Relaxed structures: InGa6N7

In InGa6N7, one N atom in 14 (site 1 of 3) was replaced by C or O. All runs used one cell of 28 atoms, in which the atoms and the lattice relaxed.

C substituting for N (site 1 of 3) in InGa6N7 (R3), 1 in 14, spin-polarized, relaxed in r2SCAN (VASP):
{"group": "R3", "cell": {"a": 8.608, "c": 15.802}, "sites": [["C", "3a", 0, 0, 0.4956], ["Ga", "9b", 0.045, 0.8093, 0.0264], ["Ga", "9b", 0.0459, 0.8055, 0.5243], ["Ga", "9b", 0.1384, 0.4295, 0.8545], ["Ga", "9b", 0.1412, 0.4307, 0.3548], ["In", "3a", 0, 0, 0.3546], ["In", "3a", 0, 0, 0.8573], ["N", "3a", 0, 0, 0.992], ["N", "9b", 0.041, 0.8067, 0.1505], ["N", "9b", 0.0446, 0.8055, 0.6503], ["N", "9b", 0.1297, 0.4094, 0.9784], ["N", "9b", 0.1316, 0.4137, 0.4777]]}

C substituting for N (site 1 of 3) in InGa6N7 (R3), 1 in 14, spin-polarized, relaxed in PBEsol (VASP):
{"group": "R3", "cell": {"a": 8.562, "c": 15.845}, "sites": [["C", "3a", 0, 0, 0.4919], ["Ga", "9b", 0.0453, 0.8076, 0.5256], ["Ga", "9b", 0.0465, 0.8093, 0.0264], ["Ga", "9b", 0.1391, 0.4293, 0.8548], ["Ga", "9b", 0.141, 0.4299, 0.3547], ["In", "3a", 0, 0, 0.3572], ["In", "3a", 0, 0, 0.858], ["N", "3a", 0, 0, 0.9921], ["N", "9b", 0.0426, 0.807, 0.1503], ["N", "9b", 0.0449, 0.805, 0.6508], ["N", "9b", 0.1292, 0.409, 0.977], ["N", "9b", 0.1317, 0.4128, 0.4774]]}

O substituting for N (site 1 of 3) in InGa6N7 (R3), 1 in 14, relaxed in r2SCAN (VASP):
{"group": "R3", "cell": {"a": 8.589, "c": 15.916}, "sites": [["Ga", "9b", 0.0452, 0.8088, 0.0259], ["Ga", "9b", 0.047, 0.8018, 0.5273], ["Ga", "9b", 0.1398, 0.429, 0.855], ["Ga", "9b", 0.1404, 0.4284, 0.3546], ["In", "3a", 0, 0, 0.3552], ["In", "3a", 0, 0, 0.857], ["N", "3a", 0, 0, 0.992], ["N", "9b", 0.045, 0.8067, 0.1498], ["N", "9b", 0.0451, 0.8075, 0.6497], ["N", "9b", 0.1297, 0.4079, 0.4771], ["N", "9b", 0.1303, 0.4091, 0.9775], ["O", "3a", 0, 0, 0.4952]]}

O substituting for N (site 1 of 3) in InGa6N7 (R3), 1 in 14, relaxed in PBEsol (VASP):
{"group": "R3", "cell": {"a": 8.571, "c": 15.878}, "sites": [["Ga", "9b", 0.0453, 0.8088, 0.0259], ["Ga", "9b", 0.047, 0.8015, 0.5273], ["Ga", "9b", 0.1399, 0.4291, 0.855], ["Ga", "9b", 0.1406, 0.4285, 0.3546], ["In", "3a", 0, 0, 0.3552], ["In", "3a", 0, 0, 0.8571], ["N", "3a", 0, 0, 0.992], ["N", "9b", 0.0449, 0.8068, 0.1498], ["N", "9b", 0.0451, 0.8075, 0.6497], ["N", "9b", 0.1297, 0.408, 0.4771], ["N", "9b", 0.1302, 0.4091, 0.9775], ["O", "3a", 0, 0, 0.4951]]}
